Relaxed structures: YScIn2N4

In YScIn2N4, every Y atom was replaced by Ga or Lu. Each began in the structure of YScIn2N4, and the atoms and the lattice relaxed within its symmetry.

YScIn2N4 (Cm), relaxed in LAK (VASP):
{"group": "Cm", "cell": {"a": 11.085, "b": 3.352, "c": 5.758, "beta": 99.44}, "sites": [["In", "2a", 0.0012, 0.5, 0.4968], ["In", "2a", 0.2474, 0, 0.7498], ["N", "2a", 0.1285, 0.5, 0.8788], ["N", "2a", 0.1305, 0, 0.3742], ["N", "2a", 0.3685, 0, 0.1318], ["N", "2a", 0.3733, 0.5, 0.6129], ["Sc", "2a", 0.2521, 0.5, 0.2586], ["Y", "2a", 0.4985, 0.5, 0.9971]]}

GaScIn2N4 (Cm), relaxed in PBE (VASP):
{"group": "Cm", "cell": {"a": 10.657, "b": 3.238, "c": 5.601, "beta": 99.72}, "sites": [["Ga", "2a", 0.0045, 0, 0.0035], ["In", "2a", 0.2497, 0.5, 0.2473], ["In", "2a", 0.4981, 0, 0.5012], ["N", "2a", 0.1203, 0.5, 0.8769], ["N", "2a", 0.1209, 0, 0.3591], ["N", "2a", 0.3711, 0.5, 0.6409], ["N", "2a", 0.3823, 0, 0.1126], ["Sc", "2a", 0.253, 0, 0.7585]]}

GaScIn2N4 (Cm), relaxed in LAK (VASP):
{"group": "Cm", "cell": {"a": 10.647, "b": 3.23, "c": 5.596, "beta": 99.82}, "sites": [["Ga", "2a", 0.0025, 0, 0.0049], ["In", "2a", 0.2496, 0.5, 0.2464], ["In", "2a", 0.4988, 0, 0.5017], ["N", "2a", 0.1203, 0.5, 0.8785], ["N", "2a", 0.1217, 0, 0.3613], ["N", "2a", 0.3721, 0.5, 0.6392], ["N", "2a", 0.3834, 0, 0.1121], ["Sc", "2a", 0.2517, 0, 0.7558]]}

LuScIn2N4 (Cm), relaxed in PBE (VASP):
{"group": "Cm", "cell": {"a": 10.985, "b": 3.323, "c": 5.71, "beta": 99.27}, "sites": [["In", "2a", 0.0012, 0.5, 0.4962], ["In", "2a", 0.2478, 0, 0.7513], ["Lu", "2a", 0.4985, 0.5, 0.997], ["N", "2a", 0.1258, 0.5, 0.8827], ["N", "2a", 0.1303, 0, 0.3692], ["N", "2a", 0.3708, 0, 0.1294], ["N", "2a", 0.3738, 0.5, 0.617], ["Sc", "2a", 0.2519, 0.5, 0.2572]]}

LuScIn2N4 (Cm), relaxed in LAK (VASP):
{"group": "Cm", "cell": {"a": 10.994, "b": 3.324, "c": 5.715, "beta": 99.44}, "sites": [["In", "2a", 0.0013, 0.5, 0.4975], ["In", "2a", 0.2479, 0, 0.7508], ["Lu", "2a", 0.4984, 0.5, 0.9973], ["N", "2a", 0.1263, 0.5, 0.8813], ["N", "2a", 0.1298, 0, 0.3707], ["N", "2a", 0.3709, 0, 0.1294], ["N", "2a", 0.3739, 0.5, 0.6172], ["Sc", "2a", 0.2515, 0.5, 0.2559]]}
